Crystal record: La6Zn4AlIn (I4/mmm)

This crystal was derived from La3Zn2Ga (P4/mmm) by replacing 50% of the Ga by Al in an ordered pattern, then replacing Ga by In.

Structure relaxed by r2SCAN in our DFT code. Also run on that structure: the hybrid HSE06 (our DFT code). Relaxed separately: PBEsol (our DFT code) and the machine-learned potential SevenNet-l3i5.

Computing times, on virtual CPUs of a shared AMD EPYC server
Method | k-points | One run
r2SCAN (our DFT code) | 6×6×6 | 1.9 min on 1 CPU
r2SCAN (VASP) | 6×6×6 | not given
PBEsol (our DFT code) | 6×6×6 | 68 s on 1 CPU
r2SCAN+SOC (our DFT code) | 6×6×6 | 77 s on 4 CPUs
OFR2 (VASP) | 6×6×6 | not given
HSE06 (our DFT code) | 6×6×6 | 2.7 min on 12 CPUs
HISS (our DFT code) | 6×6×6 | 1.7 min on 12 CPUs
SevenNet-l3i5 | n/a | under 1 s on 1 CPU
One run is the wall time to compute the 12-atom cell from scratch, at fixed geometry with those k-points, plus any analysis of its bands, orbitals and charges, which differs between methods.

HSE06 tends to make a metal's bands too wide and its moments too large, so a GGA is often nearer to measurement. The density of states is a broadened average over interpolated bands, and can be 20% or more from the value at the Fermi level itself.

The crystal is tetragonal (I4/mmm). Its primitive cell in extended XYZ format, in Å:
12
Lattice="-3.7599 0 -3.7599 3.7599 0 -3.7599 0 -11.6429 3.7599" pbc="T T T"
Zn 1.88 -1.852 -1.88
Zn -1.88 -1.851 -1.88
Zn 1.88 -9.791 -1.88
Zn -1.88 -9.792 -1.88
Al 1.88 -5.821 -1.88
In -1.88 -5.821 -1.88
La 0 0 0
La 0 0 -3.76
La 0 -3.741 0
La 0 -3.741 -3.76
La 0 -7.902 0
La 0 -7.902 -3.76

Property | Method and value
Formation energy (eV/atom) | r2SCAN gives −0.381, PBEsol gives −0.320, SevenNet-l3i5 gives −0.368
Volume per atom (Å³) | r2SCAN gives 27.43, PBEsol gives 26.03, SevenNet-l3i5 gives 27.50
Bulk modulus (GPa) | PBEsol gives 53, SevenNet-l3i5 gives 48
Density of states within 0.4 eV of E_F (states/eV per atom) | r2SCAN gives 0.88, HSE06 gives 0.77, PBEsol gives 0.91
Shear modulus (GPa) | PBEsol gives 25, SevenNet-l3i5 gives 16
Debye temperature from elasticity (K) | PBEsol gives 219, SevenNet-l3i5 gives 176

It has no band gap in r2SCAN. It has none in HSE06 or HISS either.

At 0 K, PBEsol finds no imaginary vibration at the zone centre.